Relaxed structures: Co5Ni2Ge4

In Co5Ni2Ge4, every Co atom was replaced by Ru, Ir or Pt. Each began in the structure of Co5Ni2Ge4, and the atoms and the lattice relaxed within its symmetry.

Co5Ni2Ge4 (P3m1), spin-polarized, relaxed in PBEsol (VASP):
{"group": "P3m1", "cell": {"a": 3.917, "c": 9.798}, "sites": [["Co", "1a", 0, 0, 0.1179], ["Co", "1a", 0, 0, 0.6271], ["Co", "1a", 0, 0, 0.8806], ["Co", "1b", "1/3", "2/3", 0.762], ["Co", "1c", "2/3", "1/3", 0.4905], ["Ge", "1b", "1/3", "2/3", 0.0021], ["Ge", "1b", "1/3", "2/3", 0.5118], ["Ge", "1c", "2/3", "1/3", 0.2369], ["Ge", "1c", "2/3", "1/3", 0.7473], ["Ni", "1a", 0, 0, 0.3724], ["Ni", "1b", "1/3", "2/3", 0.2514]]}

Ru5Ni2Ge4 (P3m1), relaxed in PBEsol (VASP):
{"group": "P3m1", "cell": {"a": 4.087, "c": 10.433}, "sites": [["Ge", "1b", "1/3", "2/3", 0.017], ["Ge", "1b", "1/3", "2/3", 0.5193], ["Ge", "1c", "2/3", "1/3", 0.2206], ["Ge", "1c", "2/3", "1/3", 0.7263], ["Ni", "1a", 0, 0, 0.3666], ["Ni", "1b", "1/3", "2/3", 0.2782], ["Ru", "1a", 0, 0, 0.1284], ["Ru", "1a", 0, 0, 0.6187], ["Ru", "1a", 0, 0, 0.8873], ["Ru", "1b", "1/3", "2/3", 0.7808], ["Ru", "1c", "2/3", "1/3", 0.4568]]}

Ir5Ni2Ge4 (P3m1), unstable to distortion according to a learned potential, relaxed in PBEsol (VASP):
{"group": "P3m1", "cell": {"a": 4.046, "c": 11.098}, "sites": [["Ge", "1b", "1/3", "2/3", 0.0034], ["Ge", "1b", "1/3", "2/3", 0.519], ["Ge", "1c", "2/3", "1/3", 0.2171], ["Ge", "1c", "2/3", "1/3", 0.7888], ["Ir", "1a", 0, 0, 0.1392], ["Ir", "1a", 0, 0, 0.5958], ["Ir", "1a", 0, 0, 0.8994], ["Ir", "1b", "1/3", "2/3", 0.7449], ["Ir", "1c", "2/3", "1/3", 0.4431], ["Ni", "1a", 0, 0, 0.3617], ["Ni", "1b", "1/3", "2/3", 0.2876]]}

Pt5Ni2Ge4 (P3m1), unstable to distortion according to a learned potential, relaxed in PBEsol (VASP):
{"group": "P3m1", "cell": {"a": 3.994, "c": 12.077}, "sites": [["Ge", "1b", "1/3", "2/3", 0.0265], ["Ge", "1b", "1/3", "2/3", 0.5223], ["Ge", "1c", "2/3", "1/3", 0.2542], ["Ge", "1c", "2/3", "1/3", 0.8103], ["Ni", "1a", 0, 0, 0.3375], ["Ni", "1b", "1/3", "2/3", 0.2327], ["Pt", "1a", 0, 0, 0.1193], ["Pt", "1a", 0, 0, 0.6052], ["Pt", "1a", 0, 0, 0.8961], ["Pt", "1b", "1/3", "2/3", 0.7368], ["Pt", "1c", "2/3", "1/3", 0.4591]]}

Ru5Ni2Ge4 (P3m1), held on the lattice of Co5Ni2Ge4, relaxed in r2SCAN (VASP):
{"group": "P3m1", "cell": {"a": 3.955, "c": 9.907}, "sites": [["Ge", "1b", "1/3", "2/3", 0.0213], ["Ge", "1b", "1/3", "2/3", 0.5202], ["Ge", "1c", "2/3", "1/3", 0.2144], ["Ge", "1c", "2/3", "1/3", 0.7268], ["Ni", "1a", 0, 0, 0.3668], ["Ni", "1b", "1/3", "2/3", 0.2784], ["Ru", "1a", 0, 0, 0.1297], ["Ru", "1a", 0, 0, 0.6183], ["Ru", "1a", 0, 0, 0.8883], ["Ru", "1b", "1/3", "2/3", 0.781], ["Ru", "1c", "2/3", "1/3", 0.4548]]}

Ru5Ni2Ge4 (P3m1), held on the lattice of Co5Ni2Ge4, relaxed in PBEsol (VASP):
{"group": "P3m1", "cell": {"a": 3.917, "c": 9.798}, "sites": [["Ge", "1b", "1/3", "2/3", 0.0213], ["Ge", "1b", "1/3", "2/3", 0.5205], ["Ge", "1c", "2/3", "1/3", 0.2131], ["Ge", "1c", "2/3", "1/3", 0.728], ["Ni", "1a", 0, 0, 0.367], ["Ni", "1b", "1/3", "2/3", 0.2784], ["Ru", "1a", 0, 0, 0.1298], ["Ru", "1a", 0, 0, 0.6187], ["Ru", "1a", 0, 0, 0.8882], ["Ru", "1b", "1/3", "2/3", 0.7802], ["Ru", "1c", "2/3", "1/3", 0.4549]]}
